Monoclinic SrLaGa2 from first principles

The starting structure is a calculated one from the Alexandria database (agm002065398).

We optimised the atoms and lattice with plane-wave r2SCAN in our DFT code, keeping the symmetry. We then ran the hybrid HSE06 (our DFT code) on the result. For comparison we relaxed it with PBEsol (our DFT code).

Computing times, on virtual CPUs of a shared AMD EPYC server
Method | k-points | One run
r2SCAN (our DFT code) | 6×8×4 | 1.7 min on 1 CPU
PBEsol (our DFT code) | 6×8×4 | 69 s on 1 CPU
rMS-RPBEl (VASP) | 6×8×4 | not given
r2SCAN+SOC (our DFT code) | 6×8×4 | 2.5 min on 2 CPUs
HSE06 (our DFT code) | 6×8×4 | 3.1 min on 6 CPUs
HSE12s (our DFT code) | 6×8×4 | 86 s on 6 CPUs
One run is the wall time to compute the 8-atom cell from scratch, at fixed geometry with those k-points, plus any analysis of its bands, orbitals and charges, which differs between methods.

HSE06 tends to make a metal's bands too wide and its moments too large, so a GGA is often nearer to measurement. The density of states is a broadened average over interpolated bands, and can be 20% or more from the value at the Fermi level itself.

The crystal is monoclinic (P21/m). Its primitive cell in extended XYZ format, in Å:
8
Lattice="6.3547 0 -0.0439 0 4.3653 0 -3.1912 0 8.5718" pbc="T T T"
Ga 3.136 3.274 2.209
Ga 0.027 1.091 6.319
Ga 1.466 3.274 6.837
Ga 1.697 1.091 1.691
Sr 0.043 3.274 3.695
Sr 3.12 1.091 4.833
La -1.57 3.274 7.946
La 4.734 1.091 0.582

At 0 K, PBEsol finds no imaginary vibration at the zone centre.

Property | Method and value
Formation energy (eV/atom) | r2SCAN gives −0.598, PBEsol gives −0.506
Volume per atom (Å³) | r2SCAN gives 29.65, PBEsol gives 28.37
Bulk modulus (GPa) | PBEsol gives 39
Density of states at E_F (states/eV per atom) | r2SCAN gives 0.58, HSE06 gives 0.46, PBEsol gives 0.71
Shear modulus (GPa) | PBEsol gives 21
Debye temperature from elasticity (K) | PBEsol gives 216

It has no band gap in r2SCAN, and the states at the Fermi level are mainly Ga p and La d. It has none in HSE06 or HSE12s either. r2SCAN in the program GPAW has no result, as it didn't converge within the allowed steps. PBEsol+D3 in the program GPAW has no result, as it didn't converge within the allowed steps.